Relaxed structures: HoCu2Si2

Films of HoCu2Si2 with (100) faces were cut to different thicknesses. Each has the bulk's composition, and bare surfaces. The in-plane lattice was held at the bulk's, and all atoms relaxed.

HoCu2Si2 (I4/mmm), spin-polarized, relaxed in PBEsol:
{"group": "I4/mmm", "cell": {"a": 3.924, "c": 9.883}, "sites": [["Cu", "4d", 0, 0.5, 0.25], ["Ho", "2a", 0, 0, 0], ["Si", "4e", 0, 0, 0.3819]]}

The (100) surface of HoCu2Si2 (I4/mmm), 7.8 Å film, spin-polarized, relaxed in PBEsol:
20
Lattice="9.8832 0 0 0 3.9236 0 0 0 18.8847" pbc="T T F"
Si 1.172 1.962 6.369
Si 8.711 1.962 6.369
Cu 2.361 0 6.64
Cu 7.522 0 6.64
Ho 4.942 1.962 6.559
Cu 2.452 1.962 8.436
Cu 7.432 1.962 8.436
Ho 0 0 8.464
Si 3.777 0 8.459
Si 6.106 0 8.459
Cu 2.49 0 10.449
Cu 7.393 0 10.449
Si 1.165 1.962 10.425
Ho 4.942 1.962 10.421
Si 8.719 1.962 10.425
Cu 2.581 1.962 12.245
Cu 7.302 1.962 12.245
Ho 0 0 12.325
Si 3.769 0 12.516
Si 6.114 0 12.516
